Relaxed structures: CrF3

One point defect at a time was put into CrF3: F vacancy; H interstitial. The perfect cell has 32 atoms. Its lattice was held, and the atoms relaxed.

CrF3 (R-3c), spin-polarized, relaxed in PBE (CP2K):
{"group": "R-3c", "cell": {"a": 5.025, "c": 13.359}, "sites": [["Cr", "6b", 0, 0, 0], ["F", "18e", 0, 0.3758, 0.25]]}

A neutral F vacancy in CrF3 (R-3c), 32-atom cell, spin-polarized, relaxed in PBEsol (VASP):
{"group": "C2", "cell": {"a": 10.479, "b": 9.818, "c": 7.18, "beta": 95.12}, "sites": [["Cr", "4c", 0.0001, 0.0011, 0.7502], ["Cr", "4c", 0.0007, 0.4967, 0.7517], ["Cr", "4c", 0.2495, 0.7508, 0.2495], ["Cr", "4c", 0.2496, 0.7503, 0.7513], ["F", "2a", 0, 0.067, 0], ["F", "2b", 0, 0.4315, 0.5], ["F", "2b", 0, 0.9355, 0.5], ["F", "4c", 0.0908, 0.6588, 0.693], ["F", "4c", 0.0911, 0.8424, 0.1838], ["F", "4c", 0.0919, 0.1595, 0.6857], ["F", "4c", 0.0932, 0.342, 0.1745], ["F", "4c", 0.1572, 0.5917, 0.3078], ["F", "4c", 0.1579, 0.9091, 0.8161], ["F", "4c", 0.1583, 0.0925, 0.3149], ["F", "4c", 0.1595, 0.4078, 0.823], ["F", "4c", 0.2445, 0.6826, 0.9999], ["F", "4c", 0.2499, 0.3157, 0.4994]]}

A neutral F vacancy in CrF3 (R-3c), 32-atom cell, spin-polarized, relaxed in PBE (CP2K):
{"group": "C2", "cell": {"a": 10.629, "b": 10.05, "c": 7.314, "beta": 94.42}, "sites": [["Cr", "4c", 0.0002, 0.0009, 0.75], ["Cr", "4c", 0.0006, 0.4961, 0.7494], ["Cr", "4c", 0.2496, 0.7507, 0.2498], ["Cr", "4c", 0.2498, 0.7504, 0.7516], ["F", "2a", 0, 0.063, 0], ["F", "2b", 0, 0.4335, 0.5], ["F", "2b", 0, 0.939, 0.5], ["F", "4c", 0.093, 0.6568, 0.6984], ["F", "4c", 0.0933, 0.8446, 0.1877], ["F", "4c", 0.094, 0.1571, 0.6888], ["F", "4c", 0.0953, 0.3442, 0.1772], ["F", "4c", 0.1554, 0.594, 0.3041], ["F", "4c", 0.1559, 0.907, 0.8123], ["F", "4c", 0.1562, 0.0946, 0.3113], ["F", "4c", 0.1572, 0.4055, 0.8193], ["F", "4c", 0.2446, 0.6866, 0.0003], ["F", "4c", 0.25, 0.312, 0.4993]]}

A neutral H interstitial in CrF3 (R-3c), 32-atom cell, spin-polarized, relaxed in PBE (CP2K):
{"group": "P-1", "cell": {"a": 7.314, "b": 7.314, "c": 7.314, "alpha": 86.79, "beta": 86.79, "gamma": 86.79}, "sites": [["Cr", "2i", 0.2498, 0.75, 0.4986], ["Cr", "2i", 0.2506, 0.2493, 0.4984], ["Cr", "2i", 0.2512, 0.7578, 0.9968], ["Cr", "2i", 0.2556, 0.2391, 0.9964], ["F", "2i", 0.0005, 0.311, 0.4368], ["F", "2i", 0.0027, 0.1773, 0.06], ["F", "2i", 0.1465, 0.4996, 0.0525], ["F", "2i", 0.1881, 0.3095, 0.7492], ["F", "2i", 0.1888, 0.9995, 0.5621], ["F", "2i", 0.1889, 0.8144, 0.248], ["F", "2i", 0.3069, 0.6838, 0.7493], ["F", "2i", 0.3094, 0.5001, 0.4324], ["F", "2i", 0.3155, 0.1884, 0.2483], ["F", "2i", 0.3305, 0.9975, 0.929], ["F", "2i", 0.499, 0.6777, 0.0586], ["F", "2i", 0.4999, 0.8103, 0.437], ["H", "1c", 0, 0.5, 0]]}
